Computed properties of MoTaNb2W4 (C2/m)

This crystal was built from TiTaNb2W4 (C2/m; itself made from TaW by substitution) by replacing Ti by Mo.

The geometry is from r2SCAN (500 eV cutoff) under symmetry constraints. Values from PBEsol and the machine-learned potential PET-OMat-S follow a separate relaxation.

Computing times, on virtual CPUs of a shared Intel Xeon server
Method | k-points | One run
r2SCAN | 8×8×7 | 3.7 min on 1 CPU
PBEsol | 8×8×7 | 2 min on 1 CPU
r2SCAN+SOC | 8×8×7 | 2.3 min on 6 CPUs
PET-OMat-S | n/a | under 1 s on 1 CPU
One run is the wall time to compute the 8-atom cell from scratch, at fixed geometry with those k-points, plus any analysis of its bands, orbitals and charges, which differs between methods.

The resistivity is only the part that phonons cause in a perfect, ordered crystal, by the Boltzmann equation with harmonic phonons and no thermal expansion. In tests, half of 74 compounds measured 1.1 to 2 times r2SCAN's value, or 1.2 to 2.1 times PBEsol's, in part from their defects. A quarter measured more, carbides often several times as much, and a few about a third less than was computed. Spin-orbit coupling is left out, and can matter with Ta or W: in tests with Ta, W, Re, Ir and Pt, leaving it out put the resistivity 4 to 36% low. The mean over directions is the inverse of the mean conductivity, and is near a polycrystal's value.

The crystal is monoclinic (C2/m). Its primitive cell in extended XYZ format, in Å:
8
Lattice="2.7731 -4.5537 0.0192 2.7731 4.5537 0.0192 -1.8644 0 5.2128" pbc="T T T"
Mo 1.841 0 2.626
Nb 0 0 0
Nb -0.932 0 2.606
Ta 2.773 0 0.019
W 2.75 2.254 3.935
W 2.75 -2.254 3.935
W 0.932 -2.254 1.316
W 0.932 2.254 1.316

Formation energy (eV/atom): r2SCAN gives −0.078, PBEsol gives −0.084, PET-OMat-S gives −0.066
Volume per atom (Å³): r2SCAN gives 16.50, PBEsol gives 16.20, PET-OMat-S gives 16.79
Resistivity from phonons at 300 K (mean over directions), in μΩ cm: r2SCAN gives 5.1, PBEsol gives 4.6
Bulk modulus (GPa): PBEsol gives 268, PET-OMat-S gives 245

It has no band gap in r2SCAN.

At 0 K, r2SCAN finds no imaginary vibration in a supercell of 64 atoms.